Relaxed structures: CsF

Hydrostatic pressure was applied to CsF. The atoms and the lattice relaxed at each pressure.

CsF (Fm-3m), at 1 GPa, relaxed in PBEsol (VASP):
{"group": "Fm-3m", "cell": {"a": 5.888}, "sites": [["Cs", "4a", 0, 0, 0], ["F", "4b", 0, 0, 0.5]]}

CsF (Fm-3m), at 1 GPa, relaxed in PBE (Quantum ESPRESSO):
{"group": "Fm-3m", "cell": {"a": 6.021}, "sites": [["Cs", "4a", 0, 0, 0], ["F", "4b", 0, 0, 0.5]]}

CsF (Fm-3m), at 2 GPa, relaxed in PBEsol (VASP):
{"group": "Fm-3m", "cell": {"a": 5.83}, "sites": [["Cs", "4a", 0, 0, 0], ["F", "4b", 0, 0, 0.5]]}

CsF (Fm-3m), at 2 GPa, relaxed in PBE (Quantum ESPRESSO):
{"group": "Fm-3m", "cell": {"a": 5.951}, "sites": [["Cs", "4a", 0, 0, 0], ["F", "4b", 0, 0, 0.5]]}

CsF (Fm-3m), at 3 GPa, relaxed in PBEsol (VASP):
{"group": "Fm-3m", "cell": {"a": 5.779}, "sites": [["Cs", "4a", 0, 0, 0], ["F", "4b", 0, 0, 0.5]]}

CsF (Fm-3m), at 3 GPa, relaxed in PBE (Quantum ESPRESSO):
{"group": "Fm-3m", "cell": {"a": 5.891}, "sites": [["Cs", "4a", 0, 0, 0], ["F", "4b", 0, 0, 0.5]]}
